Computed properties of BaZnGa2Cd (I-4m2)

BaZnGa2Cd was built from BaZnGa2Al (I-4m2) by replacing Al by Cd.

Structure relaxed by r2SCAN in the program VASP. Relaxed separately: PBEsol (VASP), the machine-learned potential PET-MAD-S 1.6 and SOGGA (VASP).

Computing times, on virtual CPUs of a shared Intel Xeon server
Method | k-points | One run
r2SCAN (VASP) | 8×8×8 | not given
r2SCAN (GPAW) | 8×8×8 | 2.3 min on 6 CPUs
PBEsol (VASP) | 8×8×8 | not given
SOGGA (VASP) | 8×8×8 | not given
TPSS (VASP) | 8×8×8 | not given
PET-MAD-S 1.6 | n/a | under 1 s on 1 CPU
One run is the wall time to compute the 5-atom cell from scratch, at fixed geometry with those k-points, plus any analysis of its bands, orbitals and charges, which differs between methods.

SOGGA is a GGA for solids, which keeps the gradient expansion to second order. The density of states is a broadened average over interpolated bands, and can be 20% or more from the value at the Fermi level itself.

Formation energy (eV/atom): r2SCAN gives −0.389, PBEsol gives −0.356, PET-MAD-S 1.6 gives −0.402, SOGGA gives −0.344
Volume per atom (Å³): r2SCAN gives 23.61, PBEsol gives 22.81, PET-MAD-S 1.6 gives 23.45, SOGGA gives 22.46
Bulk modulus (GPa): PET-MAD-S 1.6 gives 48
Density of states at E_F (states/eV per atom): r2SCAN gives 0.38, PBEsol gives 0.41, SOGGA gives 0.41

It has no band gap in r2SCAN.

At 0 K, PET-MAD-S 1.6 finds no imaginary vibration in a supercell of 40 atoms.

The crystal is tetragonal (I-4m2). Its primitive cell in extended XYZ format, in Å:
5
Lattice="0 -4.6028 0 -4.6028 0 0 2.3014 -2.3014 -5.5711" pbc="T T T"
Cd -2.301 -4.603 -2.786
Zn 0 -2.301 -2.786
Ga -2.301 -2.301 -1.306
Ga 0 -4.603 -4.265
Ba 0 0 0